Relaxed structures from a DFT study of Co on B's site in BP (F-43m)

They can include metastable forms, forms that only their symmetry keeps from distorting, and reference structures, such as a clean host or a free molecule. Many lattices were held, and may come from another functional.

A supercell with the defect (31 B, 1 Co and 32 P atoms, charge +1, net moment 1 μB), relaxed in r2SCAN:
64
Lattice="0 9.0641 0 -9.0641 0 0 0 0 9.0641" pbc="T T T"
B -2.272 2.275 0.017
B -4.532 4.532 0.014
B -6.789 6.793 0.017
B -2.298 6.766 0.008
Co -0.015 9.049 0.015
P -3.4 1.122 1.138
P -5.655 3.409 1.134
P -1.132 3.408 1.132
P -3.417 5.647 1.139
P -7.942 5.664 1.138
P -5.657 7.932 1.132
P -7.841 1.223 1.178
P -1.236 7.828 1.236
B -4.529 2.267 2.26
B -0.017 2.275 2.272
B -6.797 4.535 2.26
B -2.267 4.532 2.267
B -4.532 6.797 2.267
B -0.008 6.766 2.298
B -6.789 9.047 2.272
B -2.298 9.056 2.298
P -5.655 1.142 3.407
P -1.138 1.122 3.4
P -7.922 3.409 3.407
P -3.399 3.397 3.399
P -1.139 5.647 3.417
P -5.667 5.666 3.399
P -7.942 7.926 3.4
P -3.417 7.925 3.417
B -9.061 0.003 4.528
B -6.795 2.269 4.529
B -2.26 2.267 4.529
B -4.531 4.533 4.531
B -0.014 4.532 4.532
B -6.797 6.804 4.529
B -2.267 6.797 4.532
B -4.532 9.05 4.532
P -7.93 1.134 5.655
P -3.407 1.142 5.655
P -5.664 3.4 5.664
P -1.134 3.409 5.655
P -7.922 5.657 5.655
P -3.399 5.666 5.667
P -5.655 7.93 5.655
P -1.132 7.932 5.657
B -6.768 0.012 6.768
B -9.052 2.297 6.768
B -4.529 2.269 6.795
B -6.795 4.535 6.795
B -2.26 4.535 6.797
B -4.529 6.804 6.797
B -0.017 6.793 6.789
B -2.272 9.047 6.789
P -1.178 1.223 7.841
P -7.841 7.886 7.841
P -5.655 1.134 7.93
P -7.93 3.409 7.93
P -3.407 3.409 7.922
P -5.655 5.657 7.922
P -1.138 5.664 7.942
P -3.4 7.926 7.942
B -4.528 0.003 9.061
B -6.768 2.297 9.052
B -9.061 4.536 9.061

A supercell with the defect (107 B, 1 Co and 108 P atoms, charge +1, net moment 1 μB), relaxed in r2SCAN:
216
Lattice="0 13.5962 0 -13.5962 0 0 0 0 13.5962" pbc="T T T"
B -4.535 -0.001 0.001
B -6.796 2.268 -0.001
B -2.272 2.275 0.012
B -4.535 4.536 0.004
B -11.328 6.8 -0.001
B -6.8 6.797 0.003
B -2.267 6.798 0
B -4.549 9.048 0.002
B -9.06 9.062 0.004
B -0.001 9.062 0.001
B -11.322 11.324 0.012
B -6.798 11.329 0
B -2.309 11.287 0.004
Co -0.033 13.564 0.033
P -7.927 1.134 1.133
P -3.403 1.125 1.136
P -10.174 3.422 1.133
P -5.666 3.399 1.134
P -1.13 3.409 1.13
P -12.462 5.669 1.133
P -7.928 5.668 1.133
P -3.4 5.666 1.134
P -10.198 7.931 1.134
P -5.673 7.923 1.135
P -1.136 7.929 1.136
P -12.471 10.194 1.136
P -7.93 10.196 1.134
P -3.428 10.168 1.141
P -10.188 12.466 1.13
P -5.667 12.461 1.136
P -12.377 1.219 1.169
P -1.248 12.348 1.248
B -6.798 0 2.267
B -9.061 2.268 2.263
B -4.533 2.265 2.267
B -0.012 2.275 2.272
B -11.328 4.536 2.263
B -6.798 4.533 2.266
B -2.267 4.534 2.267
B -9.063 6.798 2.266
B -4.535 6.795 2.268
B 0 6.798 2.267
B -11.331 9.063 2.267
B -6.801 9.061 2.268
B -2.272 9.055 2.272
B -9.062 11.329 2.267
B -4.542 11.324 2.272
B -0.004 11.287 2.309
B -11.322 13.584 2.272
B -2.309 13.592 2.309
P -10.188 1.141 3.407
P -5.667 1.131 3.402
P -1.136 1.125 3.403
P -12.455 3.409 3.407
P -7.929 3.401 3.4
P -3.398 3.396 3.398
P -10.195 5.668 3.4
P -5.666 5.663 3.4
P -1.134 5.666 3.4
P -12.465 7.929 3.402
P -7.933 7.93 3.4
P -3.404 7.925 3.404
P -10.2 10.198 3.398
P -5.672 10.192 3.404
P -1.141 10.168 3.428
P -12.471 12.46 3.403
P -7.93 12.462 3.4
P -3.428 12.455 3.428
B -0.001 -0.001 4.535
B -11.33 2.266 4.533
B -6.797 2.266 4.532
B -2.267 2.265 4.533
B -9.064 4.532 4.53
B -4.532 4.531 4.532
B -0.004 4.536 4.535
B -11.33 6.799 4.532
B -6.799 6.797 4.532
B -2.268 6.795 4.535
B -0.002 9.048 4.549
B -9.066 9.064 4.532
B -4.534 9.062 4.534
B -11.331 11.33 4.533
B -6.801 11.328 4.535
B -2.272 11.324 4.542
B -9.06 13.592 4.535
B -4.549 13.594 4.549
P -12.464 1.132 5.665
P -7.929 1.136 5.666
P -3.402 1.131 5.667
P -10.195 3.402 5.665
P -5.665 3.399 5.665
P -1.134 3.399 5.666
P -12.46 5.667 5.666
P -7.931 5.665 5.665
P -3.4 5.663 5.666
P -10.197 7.932 5.665
P -5.667 7.929 5.667
P -1.135 7.923 5.673
P -12.465 10.194 5.667
P -7.933 10.196 5.666
P -3.404 10.192 5.672
P -10.198 12.462 5.666
P -5.673 12.461 5.673
P -1.136 12.461 5.667
B -11.328 0.001 6.796
B -2.267 0 6.798
B -9.062 2.268 6.795
B -4.532 2.266 6.797
B 0.001 2.268 6.796
B -11.328 4.534 6.795
B -6.797 4.532 6.797
B -2.266 4.533 6.798
B -9.064 6.799 6.797
B -4.532 6.797 6.799
B -0.003 6.797 6.8
B -11.33 9.065 6.798
B -6.799 9.064 6.799
B -2.268 9.061 6.801
B -9.063 11.331 6.798
B -4.535 11.328 6.801
B 0 11.329 6.798
B -6.8 13.593 6.8
P -10.193 1.135 7.926
P -5.666 1.136 7.929
P -1.133 1.134 7.927
P -12.462 3.403 7.926
P -7.93 3.401 7.93
P -3.4 3.401 7.929
P -10.195 5.666 7.93
P -5.665 5.665 7.931
P -1.133 5.668 7.928
P -12.46 7.93 7.929
P -7.931 7.931 7.931
P -3.4 7.93 7.933
P -10.195 10.196 7.929
P -5.666 10.196 7.933
P -1.134 10.196 7.93
P -12.462 12.463 7.927
P -7.928 12.463 7.928
P -3.4 12.462 7.93
B -13.593 0.003 9.058
B -9.052 0.004 9.052
B -11.325 2.272 9.056
B -6.795 2.268 9.062
B -2.263 2.269 9.061
B -13.592 4.544 9.052
B -9.062 4.534 9.062
B -4.53 4.532 9.064
B -11.328 6.801 9.062
B -6.797 6.799 9.064
B -2.266 6.798 9.063
B -9.064 9.066 9.064
B -4.532 9.064 9.066
B -0.004 9.062 9.06
B -11.328 11.333 9.061
B -6.798 11.331 9.063
B -2.267 11.329 9.062
B -4.535 13.592 9.06
P -12.458 1.138 10.181
P -7.926 1.135 10.193
P -3.407 1.141 10.188
P -10.195 3.402 10.195
P -5.665 3.402 10.195
P -1.133 3.422 10.174
P -12.461 5.67 10.193
P -7.93 5.666 10.195
P -3.4 5.668 10.195
P -10.195 7.931 10.195
P -5.665 7.932 10.197
P -1.134 7.931 10.198
P -12.455 10.19 10.188
P -7.929 10.196 10.195
P -3.398 10.198 10.2
P -10.175 12.463 10.175
P -5.666 12.462 10.198
P -1.13 12.466 10.188
B -11.298 0.013 11.298
B -6.796 0.001 11.328
B -13.583 2.299 11.297
B -9.056 2.272 11.325
B -4.533 2.266 11.33
B -11.325 4.541 11.325
B -6.795 4.534 11.328
B -2.263 4.536 11.328
B -9.062 6.801 11.328
B -4.532 6.799 11.33
B 0.001 6.8 11.328
B -11.33 9.063 11.33
B -6.798 9.065 11.33
B -2.267 9.063 11.331
B -9.061 11.333 11.328
B -4.533 11.33 11.331
B -0.012 11.324 11.322
B -2.272 13.584 11.322
P -1.169 1.219 12.377
P -12.378 12.427 12.378
P -10.181 1.138 12.458
P -5.665 1.132 12.464
P -12.458 3.415 12.458
P -7.926 3.403 12.462
P -3.407 3.409 12.455
P -10.193 5.67 12.461
P -5.666 5.667 12.46
P -1.133 5.669 12.462
P -12.464 7.931 12.464
P -7.929 7.93 12.46
P -3.402 7.929 12.465
P -10.188 10.19 12.455
P -5.667 10.194 12.465
P -1.136 10.194 12.471
P -7.927 12.463 12.462
P -3.403 12.46 12.471
B -9.058 0.003 13.593
B -11.297 2.299 13.583
B -13.593 4.538 13.593
B -9.052 4.544 13.592

A supercell with the defect (31 B, 1 Co and 32 P atoms, charge +1, net moment 1 μB), relaxed in HSE06:
64
Lattice="0 9.0329 0 -9.0329 0 0 0 0 9.0329" pbc="T T T"
B -2.265 2.266 0.019
B -4.518 4.515 0.013
B -2.294 6.739 0.013
B -6.766 6.768 0.019
Co -0.009 9.024 0.009
P -3.389 1.116 1.136
P -5.634 3.399 1.131
P -1.13 3.396 1.13
P -7.917 5.644 1.136
P -3.408 5.625 1.136
P -5.637 7.903 1.13
P -7.798 1.235 1.187
P -1.239 7.794 1.239
B -4.513 2.259 2.252
B -0.019 2.266 2.265
B -6.774 4.519 2.252
B -2.261 4.515 2.261
B -0.013 6.739 2.294
B -4.518 6.772 2.261
B -6.766 9.014 2.265
B -2.294 9.02 2.294
P -5.636 1.137 3.396
P -1.136 1.116 3.389
P -7.896 3.397 3.396
P -3.388 3.384 3.388
P -5.649 5.645 3.388
P -1.136 5.625 3.408
P -7.917 7.897 3.389
P -3.408 7.896 3.408
B -9.031 0.002 4.513
B -6.771 2.262 4.513
B -2.252 2.259 4.513
B -4.515 4.518 4.515
B -0.013 4.515 4.518
B -6.774 6.781 4.513
B -2.261 6.772 4.518
B -4.518 9.02 4.518
P -7.903 1.13 5.634
P -3.396 1.137 5.636
P -5.645 3.388 5.645
P -1.131 3.399 5.634
P -7.896 5.637 5.636
P -3.388 5.645 5.649
P -5.634 7.902 5.634
P -1.13 7.903 5.637
B -6.74 0.014 6.74
B -9.019 2.293 6.74
B -4.513 2.262 6.771
B -6.771 4.52 6.771
B -2.252 4.519 6.774
B -4.513 6.781 6.774
B -0.019 6.768 6.766
B -2.265 9.014 6.766
P -1.187 1.235 7.798
P -7.798 7.846 7.798
P -5.634 1.13 7.903
P -7.903 3.399 7.903
P -3.396 3.397 7.896
P -5.636 5.637 7.896
P -1.136 5.644 7.917
P -3.389 7.897 7.917
B -4.513 0.002 9.031
B -6.74 2.293 9.019
B -9.031 4.52 9.031

A supercell with the defect (31 B, 1 Co and 32 P atoms, charge +1, net moment 1 μB), relaxed in PBEsol:
64
Lattice="0 9.0421 0 -9.0421 0 0 0 0 9.0421" pbc="T T T"
B -2.265 2.268 0.017
B -4.522 4.52 0.013
B -6.774 6.777 0.017
B -2.291 6.751 0.005
Co -0.024 9.018 0.024
P -3.392 1.12 1.135
P -5.643 3.4 1.132
P -1.129 3.399 1.129
P -3.408 5.634 1.138
P -7.922 5.65 1.135
P -5.643 7.913 1.129
P -7.827 1.215 1.17
P -1.237 7.805 1.237
B -4.518 2.261 2.254
B -0.017 2.268 2.265
B -6.781 4.524 2.254
B -2.261 4.521 2.261
B -4.521 6.781 2.261
B -0.005 6.751 2.291
B -6.774 9.025 2.265
B -2.291 9.037 2.291
P -5.642 1.139 3.399
P -1.135 1.12 3.392
P -7.903 3.4 3.399
P -3.39 3.388 3.39
P -1.138 5.634 3.408
P -5.654 5.652 3.39
P -7.922 7.907 3.392
P -3.408 7.904 3.408
B -9.039 0.003 4.517
B -6.779 2.263 4.519
B -2.254 2.261 4.518
B -4.52 4.522 4.52
B -0.013 4.52 4.522
B -6.781 6.788 4.518
B -2.261 6.781 4.521
B -4.522 9.029 4.522
P -7.912 1.13 5.643
P -3.399 1.139 5.642
P -1.132 3.4 5.643
P -7.903 5.643 5.642
P -5.643 7.91 5.643
P -1.129 7.913 5.643
P -5.651 3.392 5.651
P -3.39 5.652 5.654
B -6.752 0.013 6.752
B -9.029 2.29 6.752
B -4.519 2.263 6.779
B -6.779 4.523 6.779
B -2.254 4.524 6.781
B -4.518 6.788 6.781
B -0.017 6.777 6.774
B -2.265 9.025 6.774
P -1.17 1.215 7.827
P -7.827 7.872 7.827
P -5.643 1.13 7.912
P -7.912 3.4 7.912
P -3.399 3.4 7.903
P -5.642 5.643 7.903
P -1.135 5.65 7.922
P -3.392 7.907 7.922
B -4.517 0.003 9.039
B -6.752 2.29 9.029
B -9.039 4.525 9.039
